Crystal record: B8C4SeS3 (C2)

This crystal was modelled from B2CS (I-42d) by replacing 25% of the S by Se in an ordered pattern.

How was it computed?
We optimised the atoms and lattice with plane-wave HSE06 in VASP, keeping the symmetry. For comparison we relaxed it with r2SCAN (VASP).

Computing times, on virtual CPUs of a shared Intel Xeon server
Method | k-points | One run
HSE06 (VASP) | 3×3×3 | 5.2 min on 4 CPUs
r2SCAN (VASP) | 5×5×4 | 3.8 min on 1 CPU
DD-r2SCANH (VASP) | 3×3×3 | 3.6 min on 4 CPUs
RPA@r2SCAN (VASP) | n/a | 53 min on 16 CPUs
One run is the wall time to compute the 16-atom cell from scratch, at fixed geometry with those k-points, plus any analysis of its bands, orbitals and charges, which differs between methods. One run of DD-r2SCANH (VASP) leaves out the run for its permittivity. Semilocal runs correct the energies, forces and stresses of HSE06 (VASP) for a coarse k-mesh, and a single run's time leaves them out. The RPA's time for a cell covers about twenty starts of its program, on the primitive cell and several k-meshes, which count as one run.

The formation energy's elemental references include diamond-cubic C and the S8 molecule. Optical values are for the mean permittivity over polarisations, from direct transitions, broadened by 0.1 eV or more, and lack excitons, local fields and phonons. They have a k-mesh of their own (8×8×6), which can leave them a few per cent off. For HSE06 they come from its own bands, often on a coarser mesh. The onset of absorption is not the band gap. In tests on known crystals, it was typically 23% too low in PBEsol and 8% too low in r2SCAN, but 9% too high with the hybrid HSE06. The HSE06 k-mesh is coarse, which can put its gap about 0.05 eV off.

Where are the atoms?
The crystal is monoclinic (C2). Its primitive cell in POSCAR format:
B8C4SeS3
1.0
-2.0854 2.0855 -4.1174
2.0854 -2.0855 -4.1174
-4.1703 -4.1707 0
B C Se S
8 4 1 3
Direct
0.6603 0.5819 0.7164
0.1597 0.0929 0.2187
0.0922 0.6571 0.9686
0.5955 0.1603 0.4589
0.0819 0.1603 0.7836
0.5929 0.6597 0.2813
0.1571 0.5922 0.5314
0.6603 0.0955 0.0411
0.9992 0.4992 0.75
0.5007 0.0007 0.25
0.9995 0.0005 0.0035
0.5005 0.4995 0.4965
0.4998 0.9998 0.75
0.0003 0.5003 0.25
0.5012 0.4988 0.0016
0.9988 0.0012 0.4984

What does the calculation predict?
Band gap (eV): HSE06 gives 2.02, r2SCAN gives 1.44
Formation energy (eV/atom): HSE06 gives −0.158, r2SCAN gives −0.180
Volume per atom (Å³): HSE06 gives 8.95, r2SCAN gives 9.08
Onset of strong absorption (10 per μm), in eV: HSE06 gives 5.05, r2SCAN gives 4.36

In HSE06 the gap is direct in this ordered cell.

What is known of its stability?
At 0 K, PBEsol in the program VASP finds no imaginary vibration at the zone centre. Its HSE06 energy of mixing from B2CS and B2CSe in the I-42d structure is +12 meV/atom. The RPA's numerical error is about 5 meV per atom in a crystal with a clear gap and 15 in one without, or at times three times that, so it doesn't resolve smaller differences. In RPA@r2SCAN (VASP), at the HSE06 geometry, this crystal's formation energy from the elements is −0.245 eV/atom, and its energy of mixing from B2CS and B2CSe in the I-42d structure is 11.9 meV/atom.